Relaxed structures: InGa4P2Sb3

Hydrostatic pressure was applied to InGa4P2Sb3. The atoms and the lattice relaxed at each pressure.

InGa4P2Sb3 (R3m), relaxed in LDA (SIESTA):
{"group": "R3m", "cell": {"a": 4.181, "c": 51.189}, "sites": [["Ga", "3a", 0, 0, 0.0022], ["Ga", "3a", 0, 0, 0.2002], ["Ga", "3a", 0, 0, 0.4051], ["Ga", "3a", 0, 0, 0.7972], ["In", "3a", 0, 0, 0.5957], ["P", "3a", 0, 0, 0.2461], ["P", "3a", 0, 0, 0.451], ["Sb", "3a", 0, 0, 0.0533], ["Sb", "3a", 0, 0, 0.6504], ["Sb", "3a", 0, 0, 0.8486]]}

InGa4P2Sb3 (R3m), at 1 GPa, relaxed in r2SCAN (our DFT code):
{"group": "R3m", "cell": {"a": 4.19, "c": 51.348}, "sites": [["Ga", "3a", 0, 0, 0.0023], ["Ga", "3a", 0, 0, 0.2003], ["Ga", "3a", 0, 0, 0.4051], ["Ga", "3a", 0, 0, 0.7972], ["In", "3a", 0, 0, 0.5956], ["P", "3a", 0, 0, 0.246], ["P", "3a", 0, 0, 0.4509], ["Sb", "3a", 0, 0, 0.0534], ["Sb", "3a", 0, 0, 0.6505], ["Sb", "3a", 0, 0, 0.8487]]}

InGa4P2Sb3 (R3m), at 1 GPa, relaxed in PBEsol (our DFT code):
{"group": "R3m", "cell": {"a": 4.173, "c": 51.158}, "sites": [["Ga", "3a", 0, 0, 0.0023], ["Ga", "3a", 0, 0, 0.2003], ["Ga", "3a", 0, 0, 0.4052], ["Ga", "3a", 0, 0, 0.7971], ["In", "3a", 0, 0, 0.5956], ["P", "3a", 0, 0, 0.2461], ["P", "3a", 0, 0, 0.4511], ["Sb", "3a", 0, 0, 0.0533], ["Sb", "3a", 0, 0, 0.6504], ["Sb", "3a", 0, 0, 0.8486]]}

InGa4P2Sb3 (R3m), at 1 GPa, relaxed in HSE06 (our DFT code):
{"group": "R3m", "cell": {"a": 4.193, "c": 51.39}, "sites": [["Ga", "3a", 0, 0, 0.0021], ["Ga", "3a", 0, 0, 0.2004], ["Ga", "3a", 0, 0, 0.405], ["Ga", "3a", 0, 0, 0.7973], ["In", "3a", 0, 0, 0.5957], ["P", "3a", 0, 0, 0.2462], ["P", "3a", 0, 0, 0.4509], ["Sb", "3a", 0, 0, 0.0533], ["Sb", "3a", 0, 0, 0.6504], ["Sb", "3a", 0, 0, 0.8487]]}

InGa4P2Sb3 (R3m), at 1 GPa, relaxed in LDA (SIESTA):
{"group": "R3m", "cell": {"a": 4.159, "c": 50.933}, "sites": [["Ga", "3a", 0, 0, 0.0022], ["Ga", "3a", 0, 0, 0.2002], ["Ga", "3a", 0, 0, 0.4052], ["Ga", "3a", 0, 0, 0.7971], ["In", "3a", 0, 0, 0.5957], ["P", "3a", 0, 0, 0.2461], ["P", "3a", 0, 0, 0.4511], ["Sb", "3a", 0, 0, 0.0533], ["Sb", "3a", 0, 0, 0.6504], ["Sb", "3a", 0, 0, 0.8486]]}

InGa4P2Sb3 (R3m), at 2 GPa, relaxed in r2SCAN (our DFT code):
{"group": "R3m", "cell": {"a": 4.169, "c": 51.105}, "sites": [["Ga", "3a", 0, 0, 0.2028], ["Ga", "3a", 0, 0, 0.5948], ["Ga", "3a", 0, 0, 0.7997], ["Ga", "3a", 0, 0, 0.9977], ["In", "3a", 0, 0, 0.4043], ["P", "3a", 0, 0, 0.549], ["P", "3a", 0, 0, 0.754], ["Sb", "3a", 0, 0, 0.1514], ["Sb", "3a", 0, 0, 0.3495], ["Sb", "3a", 0, 0, 0.9467]]}

InGa4P2Sb3 (R3m), at 2 GPa, relaxed in PBEsol (our DFT code):
{"group": "R3m", "cell": {"a": 4.151, "c": 50.91}, "sites": [["Ga", "3a", 0, 0, 0.203], ["Ga", "3a", 0, 0, 0.5947], ["Ga", "3a", 0, 0, 0.7997], ["Ga", "3a", 0, 0, 0.9977], ["In", "3a", 0, 0, 0.4044], ["P", "3a", 0, 0, 0.5488], ["P", "3a", 0, 0, 0.7539], ["Sb", "3a", 0, 0, 0.1515], ["Sb", "3a", 0, 0, 0.3496], ["Sb", "3a", 0, 0, 0.9467]]}

InGa4P2Sb3 (R3m), at 2 GPa, relaxed in HSE06 (our DFT code):
{"group": "R3m", "cell": {"a": 4.172, "c": 51.15}, "sites": [["Ga", "3a", 0, 0, 0.0021], ["Ga", "3a", 0, 0, 0.2004], ["Ga", "3a", 0, 0, 0.405], ["Ga", "3a", 0, 0, 0.7973], ["In", "3a", 0, 0, 0.5957], ["P", "3a", 0, 0, 0.2462], ["P", "3a", 0, 0, 0.4509], ["Sb", "3a", 0, 0, 0.0532], ["Sb", "3a", 0, 0, 0.6504], ["Sb", "3a", 0, 0, 0.8487]]}

InGa4P2Sb3 (R3m), at 2 GPa, relaxed in LDA (SIESTA):
{"group": "R3m", "cell": {"a": 4.138, "c": 50.695}, "sites": [["Ga", "3a", 0, 0, 0.2029], ["Ga", "3a", 0, 0, 0.5948], ["Ga", "3a", 0, 0, 0.7998], ["Ga", "3a", 0, 0, 0.9978], ["In", "3a", 0, 0, 0.4043], ["P", "3a", 0, 0, 0.5488], ["P", "3a", 0, 0, 0.7538], ["Sb", "3a", 0, 0, 0.1515], ["Sb", "3a", 0, 0, 0.3496], ["Sb", "3a", 0, 0, 0.9467]]}

InGa4P2Sb3 (R3m), at 4 GPa, relaxed in r2SCAN (our DFT code):
{"group": "R3m", "cell": {"a": 4.13, "c": 50.668}, "sites": [["Ga", "3a", 0, 0, 0.0023], ["Ga", "3a", 0, 0, 0.2003], ["Ga", "3a", 0, 0, 0.4052], ["Ga", "3a", 0, 0, 0.7971], ["In", "3a", 0, 0, 0.5957], ["P", "3a", 0, 0, 0.246], ["P", "3a", 0, 0, 0.4511], ["Sb", "3a", 0, 0, 0.0533], ["Sb", "3a", 0, 0, 0.6505], ["Sb", "3a", 0, 0, 0.8485]]}

InGa4P2Sb3 (R3m), at 4 GPa, relaxed in PBEsol (our DFT code):
{"group": "R3m", "cell": {"a": 4.112, "c": 50.465}, "sites": [["Ga", "3a", 0, 0, 0.203], ["Ga", "3a", 0, 0, 0.5946], ["Ga", "3a", 0, 0, 0.7997], ["Ga", "3a", 0, 0, 0.9977], ["In", "3a", 0, 0, 0.4043], ["P", "3a", 0, 0, 0.5487], ["P", "3a", 0, 0, 0.7539], ["Sb", "3a", 0, 0, 0.1516], ["Sb", "3a", 0, 0, 0.3497], ["Sb", "3a", 0, 0, 0.9467]]}

InGa4P2Sb3 (R3m), at 4 GPa, relaxed in HSE06 (our DFT code):
{"group": "R3m", "cell": {"a": 4.133, "c": 50.716}, "sites": [["Ga", "3a", 0, 0, 0.0022], ["Ga", "3a", 0, 0, 0.2004], ["Ga", "3a", 0, 0, 0.4051], ["Ga", "3a", 0, 0, 0.7972], ["In", "3a", 0, 0, 0.5957], ["P", "3a", 0, 0, 0.2462], ["P", "3a", 0, 0, 0.4511], ["Sb", "3a", 0, 0, 0.0532], ["Sb", "3a", 0, 0, 0.6504], ["Sb", "3a", 0, 0, 0.8486]]}

InGa4P2Sb3 (R3m), at 4 GPa, relaxed in LDA (SIESTA):
{"group": "R3m", "cell": {"a": 4.101, "c": 50.269}, "sites": [["Ga", "3a", 0, 0, 0.0023], ["Ga", "3a", 0, 0, 0.2002], ["Ga", "3a", 0, 0, 0.4053], ["Ga", "3a", 0, 0, 0.797], ["In", "3a", 0, 0, 0.5957], ["P", "3a", 0, 0, 0.2462], ["P", "3a", 0, 0, 0.4513], ["Sb", "3a", 0, 0, 0.0533], ["Sb", "3a", 0, 0, 0.6503], ["Sb", "3a", 0, 0, 0.8484]]}
